Magnetic moments of Ho2Re4Ni5 (Ibam)

The starting structure is that of Cr4Zr2Si5 (Ibam), with Zr replaced by Ho, Si replaced by Ni, and Cr replaced by Re.

VASP relaxed the atoms and the lattice in PBE, with PBE PAW potentials (Ni_pv, Ho_3, Re), a 520 eV cutoff, Gaussian smearing of 0.1 eV and 6×6×6 k-points along the computed cell's own vectors. The spins are collinear and spin–orbit coupling is left out, so no moment has an orbital part. An atom's moment is the part within a sphere round it, so the atoms' moments needn't add up to the cell's.

Computing times, on virtual CPUs of a shared server
Method | k-points | Work | Runs | Total CPU time
PBE (VASP) | 6×6×6 | 1 cell of 22 atoms, relaxed | 5 | 28 h
A total includes any relaxation, mostly from another method's geometry, and further runs for band edges, spin states, other properties or references, whose cells and meshes can differ.

A machine-learned potential finds that the relaxed structure, once disturbed, distorts and gains about 26 meV per atom or more. The 4f electrons of Ho are frozen in the core, as in Ho³⁺, so no computed moment includes theirs. By Hund's rules the free ion has 10 μB, from spin and orbit together, and a crystal's field can lower that. The PBE formation energy is against the pure elements, each relaxed by the same method, and has no fitted corrections. In a test on known compounds, such values lay typically 0.05 eV per atom from measured enthalpies, and over 0.18 in one case of ten. It doesn't show whether the crystal is stable against other compounds.

The crystal is orthorhombic, Ibam (No. 72), with a = 8.185 Å, b = 16.820 Å, c = 4.824 Å. These and the sites are of the conventional cell, and the computed one has 22 atoms.

Element | Site | Position | Spin moment in PBE, without the 4f electrons of Ho (μB)
Ni | 4a | 0, 0, 1/4 | 0.00
Ni | 8j | 0.2876, 0.2888, 0 | 0.00
Ni | 8j | 0.4444, 0.0654, 0 | 0.00
Ho | 8j | 0.1370, 0.1418, 0 | 0.00
Re | 8g | 0, 0.3069, 1/4 | 0.00
Re | 8j | 0.2451, 0.4560, 0 | 0.00

Property | Method and value
Net spin moment of the 22-atom cell, without the 4f electrons of Ho | PBE gives 0.00 μB
Formation energy | PBE gives −0.008 eV/atom
Volume | PBE gives 15.10 Å³ per atom

In PBE the state given has no atom with a moment of 0.1 μB or more, and no gap or one of under 0.1 eV. Its spins started with sizes of 1.5 μB on Ni. The crystal was first relaxed from a start with parallel spins, and two other patterns of signs were then tried at that geometry. Both ended with much the same moments as the first. An order that wasn't tried may lie lower. The relaxation kept the symmetry of the atoms and their starting spins. Any distortions of under 0.02 Å were then averaged out.